Si5CGe4 (R3m)

The starting structure is that of SiGe (F-43m), with 1/5 of the Ge replaced by C in one ordered arrangement.

Method
PBEsol: plane-wave DFT, gave the structure
PET-OMAD-S: machine-learned potential, relaxed for itself

Computing times, on virtual CPUs of a shared Intel Xeon (Granite Rapids) server
Method | k-points | One run
PBEsol | 9×9×9 | 88 s on 2 CPUs
r2SCAN | 9×9×9 | 4.9 min on 1 CPU
PET-OMAD-S | n/a | under 1 s on 1 CPU
One run is the wall time to compute the 10-atom cell from scratch, at fixed geometry with those k-points, plus any analysis of its bands, orbitals and charges, which differs between methods.

The density of states is a broadened average over interpolated bands, and can be 20% or more from the value at the Fermi level itself. The formation energy's elemental references include diamond-cubic C.

Properties
Formation energy (eV/atom): PBEsol gives 0.231, PET-OMAD-S gives 0.209
Volume per atom (Å³): PBEsol gives 18.98, PET-OMAD-S gives 18.84
Bulk modulus (GPa): PET-OMAD-S gives 88
Density of states at E_F (states/eV per atom): PBEsol gives 0.09
Highest phonon at Γ (cm⁻¹): PBEsol gives 732, PET-OMAD-S gives 728

It has no band gap in PBEsol, and the states at the Fermi level are mainly Si p and Ge p.

Stability
At 0 K, PBEsol finds no imaginary vibration at the zone centre. In PBEsol it is unstable against its elements.

Structure
The crystal is trigonal (R3m). Its primitive cell in extended XYZ format, in Å:
10
Lattice="-3.7647 0 0 1.8824 -3.2603 0 1.8824 1.0868 15.4614" pbc="T T T"
C 0 -2.174 13.204
Si 0 -2.174 15.101
Si -1.882 -1.087 2.912
Si 0 -2.174 6.174
Si 0 0 9.433
Si 1.882 -1.087 12.68
Ge -1.882 -1.087 0.536
Ge 0 -2.174 3.789
Ge 0 0 7.045
Ge 1.882 -1.087 10.297